Relaxed structures: ScCo4Al8

One point defect at a time was put into ScCo4Al8: Al vacancy (next to 5 Al, 4 Co and 1 Sc); Co-on-Al antisite (next to 6 Al and 4 Co); Al-on-Co antisite. The perfect cell has 26 atoms. Its lattice was held, and the atoms relaxed.

A neutral Al vacancy (next to 5 Al, 4 Co and 1 Sc) in ScCo4Al8 (I4/mmm), 26-atom cell, relaxed in r2SCAN:
25
Lattice="4.1892 4.1892 -2.5139 -4.1892 4.1892 2.5139 4.1892 -4.1892 7.5418" pbc="T T T"
Al 4.126 2.301 0.01
Al 2.335 4.189 -0.012
Co 6.233 2.072 1.264
Co 2.021 2.192 1.277
Co 2.021 6.186 1.277
Al 1.863 0 2.445
Al 4.149 1.376 2.534
Al -0.063 1.888 2.524
Sc -3.931 4.189 2.496
Al 1.419 4.189 2.536
Co 2.043 2.117 3.778
Sc 0.047 0 5.049
Al 2.823 0 5.005
Al 5.651 0 5.016
Al 4.201 2.352 5.022
Al -0.041 2.813 5.048
Al 2.334 4.189 5.038
Co 2.092 -2.086 6.273
Co 6.269 -2.042 6.274
Co 6.269 2.042 6.274
Co 2.092 2.086 6.273
Al 4.17 -1.402 7.523
Al 4.17 1.402 7.523
Al 0.011 1.837 7.536
Al 1.924 0 7.602

A neutral Al vacancy (next to 5 Al, 4 Co and 1 Sc) in ScCo4Al8 (I4/mmm), 26-atom cell, relaxed in PBEsol (doubtful: it relaxed to a cell whose proportions differ from the given one's by over 8%):
25
Lattice="4.1826 4.1826 -2.5135 -4.1826 4.1826 2.5135 4.1826 -4.1826 7.5406" pbc="T T T"
Al 4.112 2.286 0.012
Al 2.338 4.183 -0.009
Co 6.225 2.074 1.263
Co 2.012 2.183 1.277
Co 2.012 6.182 1.277
Al 1.853 0 2.439
Al 4.142 1.381 2.528
Al -0.071 1.897 2.526
Sc -3.885 4.183 2.495
Al 1.416 4.183 2.537
Co 2.043 2.108 3.776
Sc 0.043 0 5.048
Al 2.805 0 5.005
Al 5.668 0 5.013
Al 4.194 2.348 5.018
Al -0.041 2.802 5.042
Al 2.336 4.183 5.034
Co 2.088 -2.081 6.27
Co 6.249 -2.039 6.276
Co 6.249 2.039 6.276
Co 2.088 2.081 6.27
Al 4.158 -1.409 7.527
Al 4.158 1.409 7.527
Al 0.011 1.834 7.532
Al 1.924 0 7.61

A neutral Co-on-Al antisite (next to 6 Al and 4 Co) in ScCo4Al8 (I4/mmm), 26-atom cell, relaxed in r2SCAN:
26
Lattice="4.1892 4.1892 -2.5139 -4.1892 4.1892 2.5139 4.1892 -4.1892 7.5418" pbc="T T T"
Sc 0.008 0 0.005
Al 4.084 2.493 0.008
Al 0.123 2.84 0.007
Co 2.246 4.189 0.015
Al 0.123 5.538 0.007
Co 2.061 2.041 1.281
Al 1.377 4.189 2.368
Al 1.89 0 2.526
Al 4.213 1.38 2.499
Al -0.105 1.696 2.522
Al -1.379 4.189 2.517
Sc 4.164 4.189 2.509
Co 2.075 2.093 3.742
Co 2.075 6.285 3.742
Co -2.128 2.148 3.795
Al 2.809 0 5.024
Al 4.179 2.342 5.015
Al 0.023 2.81 5.013
Al 2.307 4.189 5.028
Al 5.604 0 5.192
Co 2.129 -2.091 6.314
Co 2.129 2.091 6.314
Al 1.854 0 7.526
Al -0.011 1.847 7.529
Co 2.114 -2.036 8.774
Co 2.114 2.036 8.774

A neutral Co-on-Al antisite (next to 6 Al and 4 Co) in ScCo4Al8 (I4/mmm), 26-atom cell, relaxed in PBEsol (doubtful: it relaxed to a cell whose proportions differ from the given one's by over 8%):
26
Lattice="4.1826 4.1826 -2.5135 -4.1826 4.1826 2.5135 4.1826 -4.1826 7.5406" pbc="T T T"
Al 4.075 2.507 0.008
Al 0.118 2.826 0.01
Co 2.233 4.183 0.017
Al 0.118 5.539 0.01
Co 2.056 2.036 1.279
Al 1.385 4.183 2.368
Al 1.895 0 2.524
Al 4.208 1.389 2.495
Al -0.107 1.676 2.522
Sc -4.169 4.183 2.516
Al -1.379 4.183 2.514
Sc 4.156 4.183 2.51
Co 2.072 2.089 3.741
Co 2.072 6.276 3.741
Co -2.126 2.147 3.793
Al 2.794 0 5.027
Al 4.173 2.339 5.013
Al 0.025 2.794 5.009
Al 2.306 4.183 5.027
Al 5.611 0 5.191
Co 2.127 -2.087 6.313
Co 2.127 2.087 6.313
Al 1.847 0 7.527
Al -0.01 1.843 7.526
Co 2.109 -2.032 8.775
Co 2.109 2.032 8.775

A neutral Al-on-Co antisite in ScCo4Al8 (I4/mmm), 26-atom cell, relaxed in r2SCAN:
26
Lattice="4.1892 4.1892 -2.5139 -4.1892 4.1892 2.5139 4.1892 -4.1892 7.5418" pbc="T T T"
Co 2.069 2.086 -1.143
Al 4.247 2.398 -0.064
Al 2.271 4.265 -0.072
Al 2.095 2.095 1.257
Al -1.33 4.087 2.417
Sc 4.174 4.178 2.533
Al 1.918 -0.076 2.586
Al 4.306 1.325 2.567
Al -0.058 1.791 2.578
Al 1.33 4.292 2.611
Co 2.12 2.103 3.657
Co 2.094 -2.094 3.796
Co -2.095 2.095 3.771
Al 5.561 -0.009 4.985
Al 4.192 2.308 5.033
Al 0.037 2.803 5.024
Al 2.403 4.17 5.038
Al 2.817 0.009 5.071
Co 2.095 -2.095 6.285
Co 2.095 2.095 6.285
Al 4.072 -1.325 7.489
Al 1.786 0.019 7.532
Al 4.152 1.386 7.546
Al -0.003 1.882 7.537
Co 2.095 -2.095 8.774
Sc 0.015 0.012 10.037

A neutral Al-on-Co antisite in ScCo4Al8 (I4/mmm), 26-atom cell, relaxed in PBEsol (doubtful: it relaxed to a cell whose proportions differ from the given one's by over 8%):
26
Lattice="4.1826 4.1826 -2.5135 -4.1826 4.1826 2.5135 4.1826 -4.1826 7.5406" pbc="T T T"
Co 2.064 2.083 -1.143
Al 4.24 2.404 -0.064
Al 2.264 4.258 -0.073
Al 2.091 2.091 1.257
Al -1.333 4.079 2.418
Sc 4.163 4.168 2.532
Al 1.918 -0.076 2.586
Al 4.302 1.331 2.563
Al -0.057 1.778 2.577
Al 1.333 4.287 2.609
Co 2.119 2.1 3.656
Co 2.093 -2.092 3.796
Co -2.091 2.091 3.77
Al 5.565 -0.01 4.983
Al 4.185 2.302 5.031
Al 0.04 2.787 5.021
Al 2.407 4.163 5.036
Al 2.801 0.01 5.071
Co 2.091 -2.091 6.284
Co 2.091 2.091 6.284
Co 6.272 2.092 6.259
Al 4.064 -1.331 7.491
Al 1.776 0.019 7.531
Al 4.142 1.396 7.546
Al -0.003 1.88 7.536
Sc 0.02 0.015 10.036
